Relaxed structures: Na2CrO4

Films of Na2CrO4 with (100) faces were cut to different thicknesses. Each has the bulk's composition, and bare surfaces. Indices refer to the conventional cell of the ordered crystal (I-42m). The in-plane lattice was held at the bulk's, and all atoms relaxed.

Na2CrO4 (I-42m), relaxed in r2SCAN+rVV10:
{"group": "I-42m", "cell": {"a": 5.49, "c": 7.909}, "sites": [["Cr", "2a", 0, 0, 0], ["Na", "4d", 0, 0.5, 0.25], ["O", "8i", 0.1737, 0.1737, 0.1181]]}

The (100) surface of Na2CrO4 (I-42m), 5.5 Å film, relaxed in HSE06:
14
Lattice="5.5055 0 0 0 8.1537 0 0 0 17.6569" pbc="T T F"
O 4.03 3.695 6.687
O 1.475 4.459 6.687
Na 0.275 2.471 7.401
Na 5.231 5.683 7.401
Cr 2.753 4.077 7.609
O 2.304 2.815 8.535
O 3.201 5.339 8.535
O 5.057 1.262 9.122
O 0.449 6.892 9.122
Cr 0 0 10.048
Na 3.028 1.606 10.256
Na 2.478 6.548 10.256
O 1.278 0.382 10.97
O 4.228 7.772 10.97

The (100) surface of Na2CrO4 (I-42m), 5.5 Å film, relaxed in PBEsol:
14
Lattice="5.5023 0 0 0 8.1291 0 0 0 17.6569" pbc="T T F"
O 4.043 3.685 6.668
O 1.459 4.445 6.668
Na 0.282 2.465 7.394
Na 5.221 5.664 7.394
Cr 2.751 4.065 7.603
O 2.302 2.787 8.537
O 3.2 5.342 8.537
O 5.054 1.278 9.12
O 0.449 6.851 9.12
Cr 0 0 10.054
Na 3.033 1.6 10.263
Na 2.469 6.529 10.263
O 1.292 0.38 10.989
O 4.21 7.749 10.989

The (100) surface of Na2CrO4 (I-42m), 5.5 Å film, relaxed in r2SCAN:
14
Lattice="5.5021 0 0 0 8.0244 0 0 0 17.6569" pbc="T T F"
O 4.04 3.631 6.666
O 1.462 4.393 6.666
Na 0.286 2.417 7.377
Na 5.216 5.608 7.377
Cr 2.751 4.012 7.598
O 2.297 2.738 8.529
O 3.205 5.287 8.529
O 5.048 1.274 9.128
O 0.454 6.75 9.128
Cr 0 0 10.058
Na 3.037 1.595 10.28
Na 2.465 6.429 10.28
O 1.289 0.381 10.991
O 4.213 7.644 10.991

The (100) surface of Na2CrO4 (I-42m), 5.5 Å film, relaxed in r2SCAN+rVV10:
14
Lattice="5.4815 0 0 0 7.9315 0 0 0 17.6569" pbc="T T F"
O 4.029 3.586 6.655
O 1.453 4.346 6.655
Na 0.286 2.372 7.366
Na 5.195 5.56 7.366
Cr 2.741 3.966 7.588
O 2.286 2.691 8.518
O 3.196 5.24 8.518
O 5.027 1.275 9.139
O 0.455 6.657 9.139
Cr 0 0 10.068
Na 3.027 1.594 10.291
Na 2.455 6.338 10.291
O 1.288 0.38 11.002
O 4.194 7.551 11.002

The (100) surface of Na2CrO4 (I-42m), 8.3 Å film, relaxed in HSE06:
21
Lattice="5.5055 0 0 0 8.1537 0 0 0 20.408" pbc="T T F"
O 3.792 3.254 6.517
O 1.714 4.9 6.517
Cr 2.753 4.077 7.428
Na 5.47 2.241 7.578
Na 0.035 5.913 7.578
O 1.895 3.044 8.382
O 3.61 5.11 8.382
O 4.569 0.933 9.255
O 0.936 7.221 9.255
Cr 0 0 10.204
Na 2.753 2.017 10.204
Na 2.753 6.136 10.204
O 0.936 0.933 11.153
O 4.569 7.221 11.153
O 3.61 3.044 12.026
O 1.895 5.11 12.026
Na 0.035 2.241 12.83
Na 5.47 5.913 12.83
Cr 2.753 4.077 12.98
O 1.714 3.254 13.891
O 3.792 4.9 13.891

The (100) surface of Na2CrO4 (I-42m), 8.3 Å film, relaxed in PBEsol:
21
Lattice="5.5023 0 0 0 8.1291 0 0 0 20.408" pbc="T T F"
O 3.803 3.237 6.497
O 1.7 4.892 6.497
Cr 2.751 4.065 7.422
Na 5.466 2.235 7.574
Na 0.036 5.894 7.574
O 1.888 3.02 8.386
O 3.615 5.109 8.386
O 4.556 0.941 9.244
O 0.946 7.188 9.244
Cr 0 0 10.204
Na 2.751 2.011 10.204
Na 2.751 6.118 10.204
O 0.946 0.941 11.164
O 4.556 7.188 11.164
O 3.615 3.02 12.022
O 1.888 5.109 12.022
Na 0.036 2.235 12.834
Na 5.466 5.894 12.834
Cr 2.751 4.065 12.986
O 1.7 3.237 13.911
O 3.803 4.892 13.911

The (100) surface of Na2CrO4 (I-42m), 8.3 Å film, relaxed in r2SCAN:
21
Lattice="5.5021 0 0 0 8.0244 0 0 0 20.408" pbc="T T F"
O 3.814 3.204 6.494
O 1.688 4.82 6.494
Cr 2.751 4.012 7.417
Na 5.481 2.192 7.552
Na 0.021 5.833 7.552
O 1.903 2.958 8.378
O 3.599 5.067 8.378
O 4.558 0.937 9.243
O 0.944 7.087 9.243
Cr 0 0 10.204
Na 2.751 1.974 10.204
Na 2.751 6.05 10.204
O 0.944 0.937 11.165
O 4.558 7.087 11.165
O 3.599 2.958 12.031
O 1.903 5.067 12.031
Na 0.021 2.192 12.856
Na 5.481 5.833 12.856
Cr 2.751 4.012 12.991
O 1.688 3.204 13.914
O 3.814 4.82 13.914

The (100) surface of Na2CrO4 (I-42m), 8.3 Å film, relaxed in r2SCAN+rVV10:
21
Lattice="5.4815 0 0 0 7.9315 0 0 0 20.408" pbc="T T F"
O 3.765 3.113 6.498
O 1.717 4.818 6.498
Cr 2.741 3.966 7.424
Na 5.45 2.148 7.547
Na 0.032 5.784 7.547
O 1.852 2.951 8.39
O 3.629 4.981 8.39
O 4.534 0.934 9.244
O 0.948 6.998 9.244
Cr 0 0 10.204
Na 2.741 1.983 10.204
Na 2.741 5.948 10.204
O 0.948 0.934 11.164
O 4.534 6.998 11.164
O 3.629 2.951 12.018
O 1.852 4.981 12.018
Na 0.032 2.148 12.861
Na 5.45 5.784 12.861
Cr 2.741 3.966 12.984
O 1.717 3.113 13.91
O 3.765 4.818 13.91

The (100) surface of Na2CrO4 (I-42m), 11.0 Å film, relaxed in HSE06:
28
Lattice="5.5055 0 0 0 8.1537 0 0 0 23.1592" pbc="T T F"
O 4.01 3.621 6.674
O 1.496 4.533 6.674
Na 0.204 2.421 7.519
Na 5.302 5.733 7.519
Cr 2.753 4.077 7.585
O 2.228 2.839 8.513
O 3.278 5.314 8.513
O 4.832 1.143 9.232
O 0.673 7.011 9.232
Cr 0 0 10.163
Na 2.977 1.922 10.398
Na 2.529 6.232 10.398
O 1.145 0.668 11.118
O 4.361 7.486 11.118
O 3.897 3.409 12.041
O 1.608 4.745 12.041
Na 0.224 2.155 12.761
Na 5.282 5.999 12.761
Cr 2.753 4.077 12.997
O 2.08 2.934 13.927
O 3.426 5.22 13.927
O 4.98 1.238 14.646
O 0.525 6.916 14.646
Cr 0 0 15.574
Na 2.957 1.656 15.64
Na 2.549 6.498 15.64
O 1.257 0.456 16.485
O 4.248 7.698 16.485

The (100) surface of Na2CrO4 (I-42m), 11.0 Å film, relaxed in PBEsol:
28
Lattice="5.5023 0 0 0 8.1291 0 0 0 23.1592" pbc="T T F"
O 4.038 3.652 6.707
O 1.464 4.477 6.707
Na 0.235 2.439 7.528
Na 5.267 5.69 7.528
Cr 2.751 4.065 7.631
O 2.263 2.796 8.563
O 3.239 5.333 8.563
O 4.868 1.183 9.235
O 0.635 6.946 9.235
Cr 0 0 10.172
Na 3.012 1.883 10.445
Na 2.49 6.246 10.445
O 1.186 0.624 11.138
O 4.317 7.505 11.138
O 3.937 3.44 12.021
O 1.566 4.689 12.021
Na 0.261 2.182 12.715
Na 5.241 5.947 12.715
Cr 2.751 4.065 12.988
O 2.116 2.882 13.924
O 3.386 5.247 13.924
O 5.014 1.269 14.596
O 0.488 6.86 14.596
Cr 0 0 15.528
Na 2.986 1.626 15.631
Na 2.516 6.503 15.631
O 1.287 0.413 16.452
O 4.215 7.716 16.452

The (100) surface of Na2CrO4 (I-42m), 11.0 Å film, relaxed in r2SCAN:
28
Lattice="5.5021 0 0 0 8.0244 0 0 0 23.1592" pbc="T T F"
O 4.038 3.612 6.744
O 1.464 4.413 6.744
Na 0.254 2.404 7.523
Na 5.248 5.621 7.523
Cr 2.751 4.012 7.669
O 2.272 2.741 8.595
O 3.23 5.283 8.595
O 4.904 1.2 9.256
O 0.598 6.825 9.256
Cr 0 0 10.185
Na 3.033 1.835 10.475
Na 2.469 6.189 10.475
O 1.206 0.577 11.151
O 4.296 7.447 11.151
O 3.957 3.435 12.008
O 1.545 4.589 12.008
Na 0.282 2.177 12.684
Na 5.22 5.847 12.684
Cr 2.751 4.012 12.974
O 2.153 2.813 13.904
O 3.349 5.212 13.904
O 5.023 1.271 14.564
O 0.479 6.754 14.564
Cr 0 0 15.49
Na 3.005 1.609 15.637
Na 2.497 6.416 15.637
O 1.287 0.401 16.415
O 4.215 7.624 16.415

The (100) surface of Na2CrO4 (I-42m), 11.0 Å film, relaxed in r2SCAN+rVV10:
28
Lattice="5.4815 0 0 0 7.9315 0 0 0 23.1592" pbc="T T F"
O 4.026 3.57 6.778
O 1.455 4.362 6.778
Na 0.267 2.37 7.53
Na 5.214 5.561 7.53
Cr 2.741 3.966 7.708
O 2.265 2.692 8.63
O 3.217 5.239 8.63
O 4.918 1.219 9.284
O 0.563 6.713 9.284
Cr 0 0 10.21
Na 3.035 1.799 10.508
Na 2.446 6.133 10.508
O 1.226 0.533 11.177
O 4.256 7.399 11.177
O 3.966 3.433 11.982
O 1.515 4.498 11.982
Na 0.295 2.167 12.651
Na 5.187 5.764 12.651
Cr 2.741 3.966 12.95
O 2.177 2.747 13.875
O 3.304 5.184 13.875
O 5.006 1.274 14.529
O 0.476 6.658 14.529
Cr 0 0 15.452
Na 3.008 1.596 15.629
Na 2.473 6.336 15.629
O 1.285 0.396 16.381
O 4.196 7.535 16.381

The (100) surface of Na2CrO4 (I-42m), 13.8 Å film, relaxed in HSE06:
35
Lattice="5.5055 0 0 0 8.1537 0 0 0 25.9104" pbc="T T F"
O 3.997 3.587 6.6
O 1.509 4.567 6.6
Na 0.165 2.399 7.508
Cr 2.753 4.077 7.507
Na 5.34 5.755 7.508
O 2.198 2.849 8.436
O 3.308 5.304 8.436
O 4.804 1.121 9.244
O 0.702 7.033 9.244
Cr 0 0 10.184
Na 2.896 1.883 10.309
Na 2.609 6.271 10.309
O 1.115 0.694 11.153
O 4.391 7.46 11.153
O 3.708 3.136 12.033
O 1.797 5.018 12.033
Na 0 1.914 12.955
Cr 2.753 4.077 12.955
Na 0 6.24 12.955
O 1.797 3.136 13.878
O 3.708 5.018 13.878
O 4.391 0.694 14.757
O 1.115 7.46 14.757
Na 2.609 1.883 15.601
Na 2.896 6.271 15.601
Cr 0 0 15.727
O 0.702 1.121 16.667
O 4.804 7.033 16.667
O 3.308 2.849 17.474
O 2.198 5.304 17.474
Na 5.34 2.399 18.402
Cr 2.753 4.077 18.403
Na 0.165 5.755 18.402
O 1.509 3.587 19.311
O 3.997 4.567 19.311

The (100) surface of Na2CrO4 (I-42m), 13.8 Å film, relaxed in PBEsol:
35
Lattice="5.5023 0 0 0 8.1291 0 0 0 25.9104" pbc="T T F"
O 4.037 3.642 6.629
O 1.466 4.487 6.629
Na 0.212 2.434 7.503
Cr 2.751 4.065 7.549
Na 5.29 5.695 7.503
O 2.257 2.795 8.479
O 3.245 5.334 8.479
O 4.886 1.187 9.252
O 0.616 6.942 9.252
Cr 0 0 10.197
Na 2.939 1.816 10.347
Na 2.563 6.314 10.347
O 1.181 0.599 11.182
O 4.321 7.531 11.182
O 3.721 3.112 12.029
O 1.781 5.017 12.029
Na 0 1.869 12.955
Cr 2.751 4.065 12.955
Na 0 6.26 12.955
O 1.781 3.112 13.882
O 3.721 5.017 13.882
O 4.321 0.599 14.728
O 1.181 7.531 14.728
Na 2.563 1.816 15.563
Na 2.939 6.314 15.563
Cr 0 0 15.713
O 0.616 1.187 16.659
O 4.886 6.942 16.659
O 3.245 2.795 17.431
O 2.257 5.334 17.431
Na 5.29 2.434 18.407
Cr 2.751 4.065 18.361
Na 0.212 5.695 18.407
O 1.466 3.642 19.281
O 4.037 4.487 19.281

The (100) surface of Na2CrO4 (I-42m), 13.8 Å film, relaxed in r2SCAN:
35
Lattice="5.5021 0 0 0 8.0244 0 0 0 25.9104" pbc="T T F"
O 4.04 3.612 6.653
O 1.462 4.412 6.653
Na 0.234 2.404 7.486
Na 5.268 5.62 7.486
Cr 2.751 4.012 7.573
O 2.275 2.737 8.497
O 3.227 5.288 8.497
O 4.931 1.207 9.262
O 0.571 6.817 9.262
Cr 0 0 10.202
Na 2.961 1.759 10.364
Na 2.541 6.266 10.364
O 1.205 0.54 11.188
O 4.297 7.484 11.188
O 3.722 3.063 12.033
O 1.78 4.962 12.033
Na 0 1.821 12.955
Cr 2.751 4.012 12.955
Na 0 6.204 12.955
O 1.78 3.063 13.878
O 3.722 4.962 13.878
O 4.297 0.54 14.722
O 1.205 7.484 14.722
Na 2.541 1.759 15.547
Na 2.961 6.266 15.547
Cr 0 0 15.709
O 0.571 1.207 16.648
O 4.931 6.817 16.648
O 3.227 2.737 17.414
O 2.275 5.288 17.414
Cr 2.751 4.012 18.337
Na 5.268 2.404 18.424
Na 0.234 5.62 18.424
O 1.462 3.612 19.257
O 4.04 4.412 19.257

The (100) surface of Na2CrO4 (I-42m), 13.8 Å film, relaxed in r2SCAN+rVV10:
35
Lattice="5.4815 0 0 0 7.9315 0 0 0 25.9104" pbc="T T F"
O 4.03 3.573 6.674
O 1.451 4.359 6.674
Na 0.244 2.367 7.491
Na 5.238 5.565 7.491
Cr 2.741 3.966 7.597
O 2.271 2.687 8.518
O 3.211 5.245 8.518
O 4.94 1.221 9.289
O 0.542 6.711 9.289
Cr 0 0 10.227
Na 2.957 1.722 10.384
Na 2.525 6.209 10.384
O 1.219 0.504 11.215
O 4.262 7.428 11.215
O 3.715 3.019 12.034
O 1.767 4.912 12.034
Na 0 1.783 12.955
Cr 2.741 3.966 12.955
Na 0 6.149 12.955
O 1.767 3.019 13.877
O 3.715 4.912 13.877
O 4.262 0.504 14.695
O 1.219 7.428 14.695
Na 2.525 1.722 15.526
Na 2.957 6.209 15.526
Cr 0 0 15.684
O 0.542 1.221 16.621
O 4.94 6.711 16.621
O 3.211 2.687 17.392
O 2.271 5.245 17.392
Cr 2.741 3.966 18.313
Na 5.238 2.367 18.419
Na 0.244 5.565 18.419
O 1.451 3.573 19.236
O 4.03 4.359 19.236
